Crystal record: Tm3Fe3Bi4 (Fdd2)

The starting structure is that of Pr3Ni3Bi4 (I-43d), with Pr replaced by Tm, and Ni replaced by Fe.

Method
VASP relaxed the atoms and the lattice in PBE, with PBE PAW potentials (Fe_pv, Tm_3, Bi), a 520 eV cutoff, Gaussian smearing of 0.1 eV and 4×4×4 k-points along the computed cell's own vectors. The spins are collinear and spin–orbit coupling is left out, so no moment has an orbital part. An atom's moment is the part within a sphere round it, so the atoms' moments needn't add up to the cell's. In a test, such moments on V to Ni lay typically 0.2 to 0.4 μB from measured ordered moments. In a test, a search of spin orders like the one below ended with antiparallel spins for three in four known antiferromagnets, and with parallel ones for seven in eight ferromagnets.

Computing times, on virtual CPUs of a shared server
Method | k-points | Work | Runs | Total CPU time
PBE (VASP) | 4×4×4 | 1 cell of 20 atoms, relaxed | 7 | 7.8 h
A total includes any relaxation, mostly from another method's geometry, and further runs for band edges, spin states, other properties or references, whose cells and meshes can differ.

The 4f electrons of Tm are frozen in the core, as in Tm³⁺, so no computed moment includes theirs. By Hund's rules the free ion has 7 μB, from spin and orbit together, and a crystal's field can lower that. The PBE formation energy is against the pure elements, each relaxed by the same method, and has no fitted corrections. In a test on known compounds, such values lay typically 0.05 eV per atom from measured enthalpies, and over 0.18 in one case of ten. It doesn't show whether the crystal is stable against other compounds.

Results
Property | Method and value
Net spin moment of the 20-atom cell, without the 4f electrons of Tm | PBE gives 0.00 μB
Formation energy | PBE gives −0.152 eV/atom
Volume | PBE gives 23.57 Å³ per atom

In PBE the state given has antiparallel spins that cancel, and no gap or one of under 0.1 eV. Its spins started with sizes of 3 μB on Fe. The crystal was first relaxed from a start with parallel spins, and two other patterns of signs were then tried at that geometry. The lower lay 54 meV per atom of Fe below the first state, so it was relaxed in its turn and is the one given. The first had parallel spins, with a net moment of 13.86 μB for this cell. An order that wasn't tried may lie lower. The relaxation kept the symmetry of the atoms and their starting spins. Any distortions of under 0.02 Å were then averaged out. The crystal started in the space group I-43d and ended in Fdd2. That change may belong to this one state at 0 K, and need not be seen in a sample.

Structure
The crystal is orthorhombic (Fdd2). Its 20-atom cell in fractional coordinates:
a, b, c = 8.459, 8.459, 8.524 Å; α, β, γ = 109.52°, 109.52°, 109.07°
Fe 0.873 0.2532 0.1231
Fe 0.6301 0.7498 0.3769
Fe 0.3734 0.6234 0.75
Fe 0.1234 0.8734 0.25
Fe 0.7532 0.373 0.6231
Fe 0.2498 0.1301 0.8769
Tm 0.3803 0.2483 0.6293
Tm 0.119 0.751 0.8707
Tm 0.8715 0.1215 0.75
Tm 0.6215 0.3715 0.25
Tm 0.7483 0.8803 0.1293
Tm 0.251 0.619 0.3707
Bi 0.0024 0.358 0.4994
Bi 0.4978 0.9977 0.3539
Bi 0.3587 0.503 0.0006
Bi 0.003 0.8587 0.5006
Bi 0.1438 0.144 0.1461
Bi 0.4977 0.9978 0.8539
Bi 0.644 0.6438 0.6461
Bi 0.858 0.5024 0.9994

Spin moments in μB, without the 4f electrons of Tm, in the same order of atoms:
PBE: 2.12 2.12 2.03 −2.03 −2.12 −2.12 0.12 0.12 0.01 −0.01 −0.12 −0.12 −0.01 0.00 −0.01 0.01 0.00 0.00 0.00 0.01